Relaxed structures: BiNbO4

In BiNbO4, a fraction x of the Nb atoms was replaced by Ta. Every composition used one cell of 12 atoms with 2 of these sites, and the atoms and the lattice relaxed.

BiNbO4 (P2/c), relaxed in optPBE-vdW (VASP):
{"group": "P2/c", "cell": {"a": 5.299, "b": 5.725, "c": 5.426, "beta": 95.85}, "sites": [["Bi", "2e", 0, 0.2255, 0.75], ["Nb", "2f", 0.5, 0.315, 0.25], ["O", "4g", 0.2546, 0.0992, 0.1117], ["O", "4g", 0.2831, 0.4278, 0.5071]]}

Bi2TaNbO8 (P2), relaxed in optPBE-vdW (VASP):
{"group": "P2", "cell": {"a": 5.308, "b": 5.746, "c": 5.433, "beta": 96.01}, "sites": [["Bi", "1a", 0, 0.7788, 0], ["Bi", "1b", 0, 0.216, 0.5], ["Nb", "1c", 0.5, 0.3187, 0], ["O", "2e", 0.2522, 0.8988, 0.3643], ["O", "2e", 0.2522, 0.1037, 0.8659], ["O", "2e", 0.2867, 0.577, 0.7654], ["O", "2e", 0.2886, 0.4247, 0.2661], ["Ta", "1d", 0.5, 0.6781, 0.5]]}

BiTaO4 (P2/c), relaxed in optPBE-vdW (VASP):
{"group": "P2/c", "cell": {"a": 5.315, "b": 5.76, "c": 5.445, "beta": 96.12}, "sites": [["Bi", "2e", 0, 0.2131, 0.75], ["O", "4g", 0.2505, 0.1046, 0.1173], ["O", "4g", 0.2911, 0.421, 0.5214], ["Ta", "2f", 0.5, 0.3244, 0.25]]}
